Relaxed structures: SbBiSeTe2

A second layer was laid on a sheet of SbBiSeTe2, in different stackings. The atoms and the in-plane lattice relaxed, and the threefold axis kept the layers from sliding.

A sheet of SbBiSeTe2, relaxed in PBE+D3(BJ) (VASP):
5
Lattice="4.2181 0 0 -2.1091 3.653 0 0 0 20.1307" pbc="T T F"
Te 2.109 1.218 6.476
Bi 0 0 8.287
Se 0 2.435 10.165
Sb 2.109 1.218 11.927
Te 0 0 13.656

A sheet of SbBiSeTe2, relaxed in PBEsol+D3 (GPAW):
5
Lattice="4.185 0 0 -2.0925 3.6243 0 0 0 20.1307" pbc="T T F"
Te 2.092 1.208 6.512
Bi 0 0 8.304
Se 0 2.416 10.164
Sb 2.092 1.208 11.911
Te 0 0 13.619

A sheet of SbBiSeTe2, relaxed in PBE+D3 (CP2K):
5
Lattice="4.2797 0 0 -2.1399 3.7064 0 0 0 20.1307" pbc="T T F"
Te 2.14 1.235 6.472
Bi 0 0 8.276
Se 0 2.471 10.158
Sb 2.14 1.235 11.937
Te 0 0 13.668

A sheet of SbBiSeTe2, two layers, parallel, Te over Se, relaxed in PBE+D3(BJ) (VASP):
10
Lattice="4.2286 0 0 -2.1143 3.6621 0 0 0 30.3598" pbc="T T F"
Te 2.114 1.221 6.65
Bi 0 0 8.454
Se 0 2.441 10.327
Sb 2.114 1.221 12.078
Te 0 0 13.81
Te 0 2.441 16.547
Bi 2.114 1.221 18.364
Se 0 0 20.231
Sb 0 2.441 21.988
Te 2.114 1.221 23.71

A sheet of SbBiSeTe2, two layers, parallel, Te over Se, relaxed in PBEsol+D3 (GPAW):
10
Lattice="4.1998 0 0 -2.0999 3.6372 0 0 0 30.3598" pbc="T T F"
Te 2.1 1.212 6.8
Bi 0 0 8.582
Se 0 2.425 10.433
Sb 2.1 1.212 12.169
Te 0 0 13.884
Te 0 2.425 16.473
Bi 2.1 1.212 18.274
Se 0 0 20.122
Sb 0 2.425 21.862
Te 2.1 1.212 23.561

A sheet of SbBiSeTe2, two layers, parallel, Te over Se, relaxed in r2SCAN+rVV10 (VASP):
10
Lattice="4.2475 0 0 -2.1238 3.6784 0 0 0 30.3598" pbc="T T F"
Te 2.124 1.226 6.485
Bi 0 0 8.268
Se 0 2.452 10.15
Sb 2.124 1.226 11.918
Te 0 0 13.635
Te 0 2.452 16.729
Bi 2.124 1.226 18.523
Se 0 0 20.4
Sb 0 2.452 22.173
Te 2.124 1.226 23.88

A sheet of SbBiSeTe2, two layers, parallel, Te over Se, relaxed in PBE+D3 (CP2K):
10
Lattice="4.2913 0 0 -2.1456 3.7163 0 0 0 30.3598" pbc="T T F"
Te 2.146 1.239 6.564
Bi 0 0 8.36
Se 0 2.478 10.238
Sb 2.146 1.239 12.006
Te 0 0 13.732
Te 0 2.478 16.634
Bi 2.146 1.239 18.433
Se 0 0 20.306
Sb 0 2.478 22.081
Te 2.146 1.239 23.805

A sheet of SbBiSeTe2, two layers, parallel, Te over Te, relaxed in PBE+D3(BJ) (VASP):
10
Lattice="4.213 0 0 -2.1065 3.6486 0 0 0 31.0598" pbc="T T F"
Te 2.107 1.216 6.472
Bi 0 0 8.284
Se 0 2.432 10.164
Sb 2.107 1.216 11.923
Te 0 0 13.66
Te 0 0 17.399
Bi 0 2.432 19.218
Se 2.107 1.216 21.095
Sb 0 0 22.857
Te 0 2.432 24.588

A sheet of SbBiSeTe2, two layers, parallel, Te over Te, relaxed in PBEsol+D3 (GPAW):
10
Lattice="4.1801 0 0 -2.09 3.62 0 0 0 31.0598" pbc="T T F"
Te 2.09 1.207 6.563
Bi 0 0 8.356
Se 0 2.413 10.218
Sb 2.09 1.207 11.964
Te 0 0 13.682
Te 0 0 17.377
Bi 0 2.413 19.179
Se 2.09 1.207 21.038
Sb 0 0 22.787
Te 0 2.413 24.496

A sheet of SbBiSeTe2, two layers, parallel, Te over Te, relaxed in r2SCAN+rVV10 (VASP):
10
Lattice="4.2367 0 0 -2.1183 3.669 0 0 0 31.0598" pbc="T T F"
Te 2.118 1.223 6.364
Bi 0 0 8.153
Se 0 2.446 10.04
Sb 2.118 1.223 11.818
Te 0 0 13.537
Te 0 0 17.528
Bi 0 2.446 19.324
Se 2.118 1.223 21.209
Sb 0 0 22.987
Te 0 2.446 24.7

A sheet of SbBiSeTe2, two layers, parallel, Te over Te, relaxed in PBE+D3 (CP2K):
10
Lattice="4.2765 0 0 -2.1382 3.7035 0 0 0 31.0598" pbc="T T F"
Te 2.138 1.235 6.396
Bi 0 0 8.2
Se 0 2.469 10.084
Sb 2.138 1.235 11.862
Te 0 0 13.596
Te 0 0 17.472
Bi 0 2.469 19.278
Se 2.138 1.235 21.16
Sb 0 0 22.94
Te 0 2.469 24.672

A sheet of SbBiSeTe2, two layers, turned 180°, Te over Se, relaxed in PBE+D3(BJ) (VASP):
10
Lattice="4.2191 0 0 -2.1096 3.6539 0 0 0 30.3598" pbc="T T F"
Te 2.11 1.218 6.567
Bi 0 0 8.376
Se 0 2.436 10.253
Sb 2.11 1.218 12.013
Te 0 0 13.746
Te 0 2.436 16.61
Bi 0 0 18.431
Se 2.11 1.218 20.305
Sb 0 2.436 22.066
Te 0 0 23.794

A sheet of SbBiSeTe2, two layers, turned 180°, Te over Se, relaxed in PBEsol+D3 (GPAW):
10
Lattice="4.1879 0 0 -2.0939 3.6268 0 0 0 30.3598" pbc="T T F"
Te 2.094 1.209 6.685
Bi 0 0 8.475
Se 0 2.418 10.331
Sb 2.094 1.209 12.077
Te 0 0 13.793
Te 0 2.418 16.563
Bi 0 0 18.369
Se 2.094 1.209 20.223
Sb 0 2.418 21.969
Te 0 0 23.675

A sheet of SbBiSeTe2, two layers, turned 180°, Te over Se, relaxed in r2SCAN+rVV10 (VASP):
10
Lattice="4.2426 0 0 -2.1213 3.6742 0 0 0 30.3598" pbc="T T F"
Te 2.121 1.225 6.432
Bi 0 0 8.219
Se 0 2.449 10.102
Sb 2.121 1.225 11.876
Te 0 0 13.593
Te 0 2.449 16.77
Bi 0 0 18.566
Se 2.121 1.225 20.448
Sb 0 2.449 22.223
Te 0 0 23.933

A sheet of SbBiSeTe2, two layers, turned 180°, Te over Se, relaxed in PBE+D3 (CP2K):
10
Lattice="4.284 0 0 -2.142 3.71 0 0 0 30.3598" pbc="T T F"
Te 2.142 1.237 6.469
Bi 0 0 8.27
Se 0 2.473 10.15
Sb 2.142 1.237 11.926
Te 0 0 13.653
Te 0 2.473 16.713
Bi 0 0 18.515
Se 2.142 1.237 20.393
Sb 0 2.473 22.171
Te 0 0 23.899

A sheet of SbBiSeTe2, two layers, turned 180°, Te over Te, relaxed in PBE+D3(BJ) (VASP):
10
Lattice="4.2147 0 0 -2.1074 3.6501 0 0 0 31.0598" pbc="T T F"
Te 2.107 1.217 6.449
Bi 0 0 8.26
Se 0 2.433 10.141
Sb 2.107 1.217 11.899
Te 0 0 13.636
Te 0 0 17.426
Bi 2.107 1.217 19.245
Se 0 2.433 21.118
Sb 0 0 22.879
Te 2.107 1.217 24.608

A sheet of SbBiSeTe2, two layers, turned 180°, Te over Te, relaxed in PBEsol+D3 (GPAW):
10
Lattice="4.1812 0 0 -2.0906 3.621 0 0 0 31.0598" pbc="T T F"
Te 2.091 1.207 6.557
Bi 0 0 8.349
Se 0 2.414 10.21
Sb 2.091 1.207 11.953
Te 0 0 13.671
Te 0 0 17.389
Bi 2.091 1.207 19.191
Se 0 2.414 21.045
Sb 0 0 22.793
Te 2.091 1.207 24.501

A sheet of SbBiSeTe2, two layers, turned 180°, Te over Te, relaxed in r2SCAN+rVV10 (VASP):
10
Lattice="4.238 0 0 -2.119 3.6702 0 0 0 31.0598" pbc="T T F"
Te 2.119 1.223 6.356
Bi 0 0 8.146
Se 0 2.447 10.031
Sb 2.119 1.223 11.806
Te 0 0 13.524
Te 0 0 17.54
Bi 2.119 1.223 19.335
Se 0 2.447 21.218
Sb 0 0 22.996
Te 2.119 1.223 24.708

A sheet of SbBiSeTe2, two layers, turned 180°, Te over Te, relaxed in PBE+D3 (CP2K):
10
Lattice="4.2776 0 0 -2.1388 3.7045 0 0 0 31.0598" pbc="T T F"
Te 2.139 1.235 6.385
Bi 0 0 8.189
Se 0 2.47 10.072
Sb 2.139 1.235 11.847
Te 0 0 13.58
Te 0 0 17.487
Bi 2.139 1.235 19.293
Se 0 2.47 21.172
Sb 0 0 22.952
Te 2.139 1.235 24.683
